Trigonal Ga2BP2Sb from first principles

This crystal was built from Ga2AlAs2Sb (P3m1; itself made from GaAs by substitution) by replacing As by P, then replacing Al by B.

How was it computed?
The geometry is from PBE (VASP, 520 eV cutoff) under symmetry constraints. Values from the machine-learned potential PET-OMAD-S and RPBE (GPAW) follow a separate relaxation.

Computing times, on virtual CPUs of a shared server
Method | k-points | One run
PBE (VASP) | 11×11×4 | not given
RPBE (GPAW) | 11×11×4 | 1.8 min on 2 CPUs
PET-OMAD-S | n/a | under 1 s on 1 CPU
One run is the wall time to compute the 6-atom cell from scratch, at fixed geometry with those k-points, plus any analysis of its bands, orbitals and charges, which differs between methods.

The density of states is a broadened average over interpolated bands, and can be 20% or more from the value at the Fermi level itself. PBE: This metal's shear constants change too much with the k-mesh or smearing to give. The formation energy's elemental references include orthorhombic P.

Where are the atoms?
The crystal is trigonal (P3m1). Its primitive cell in fractional coordinates:
a, b, c = 3.831, 3.831, 9.628 Å; α, β, γ = 90°, 90°, 120°
B 0 0 0.0185
Ga 0.6667 0.3333 0.3206
Ga 0.3333 0.6667 0.6503
P 0.6667 0.3333 0.0737
P 0.3333 0.6667 0.4073
Sb 0 0 0.7796

What does the calculation predict?
Property | PBE | PET-OMAD-S | RPBE
Formation energy (eV/atom) | 0.116 | 0.084 | 0.115
Volume per atom (Å³) | 20.40 | 19.23 | 21.16
Bulk modulus (GPa) | 70 | n/a | n/a
Density of states at E_F (states/eV per atom) | 0.14 | n/a | 0.11
Highest phonon at Γ (cm⁻¹) | 545 | 556 | n/a

It has no band gap in PBE.

What is known of its stability?
At 0 K, PBE finds no imaginary vibration at the zone centre, though PET-OMAD-S finds a vibration that is very soft or unstable. In PBE it is unstable against its elements.